Trigonal InGa3Al2P6 from first principles

The starting structure is that of GaP (P6_3mc), with 1/6 of the Ga replaced by In and 1/3 of the Ga replaced by Al in one ordered arrangement.

How was it computed?
PBEsol: plane-wave DFT (VASP), gave the structure
HSE06@PBE: hybrid DFT (GPAW), at the PBEsol geometry
PET-MAD-S 1.6+D3(BJ): machine-learned potential, relaxed for itself

Computing times, on virtual CPUs of a shared server
Method | k-points | One run
PBEsol (VASP) | 5×5×5 | not given
HSE06@PBE (GPAW) | 3×3×3 | 2.1 min on 2 CPUs
PET-MAD-S 1.6+D3(BJ) | n/a | under 1 s on 1 CPU
One run is the wall time to compute the 12-atom cell from scratch, at fixed geometry with those k-points, plus any analysis of its bands, orbitals and charges, which differs between methods.

The formation energy's elemental references include orthorhombic P.

Where are the atoms?
data_InGa3Al2P6
_symmetry_space_group_name_H-M 'R3'
_symmetry_Int_Tables_number 146
_cell_length_a 6.738
_cell_length_b 6.738
_cell_length_c 19.245
_cell_angle_alpha 90
_cell_angle_beta 90
_cell_angle_gamma 120
loop_
_atom_site_label
_atom_site_fract_x
_atom_site_fract_y
_atom_site_fract_z
Al1 0 0 0.9981
Al2 0 0 0.3354
P1 0.3302 0.314 0.2895
P2 0 0 0.1223
P3 0 0 0.46
P4 0 0 0.797
Ga1 0.3293 0.3291 0.1668
In1 0 0 0.6664

What does the calculation predict?
Property | Method and value
Band gap (eV) | PBEsol gives 1.29, HSE06@PBE gives 2.15
Formation energy (eV/atom) | PBEsol gives −0.411, PET-MAD-S 1.6+D3(BJ) gives −0.539
Volume per atom (Å³) | PBEsol gives 21.02, PET-MAD-S 1.6+D3(BJ) gives 20.90
Bulk modulus (GPa) | PBEsol gives 81, PET-MAD-S 1.6+D3(BJ) gives 80

In PBEsol the gap is direct; the valence edge is mainly P p; the conduction edge is mainly Ga s and P s. The tight-binding model GFN1-xTB disagrees on the volume per atom, giving 22.51 Å³.

What is known of its stability?
At 0 K, PBEsol finds no imaginary vibration at the zone centre.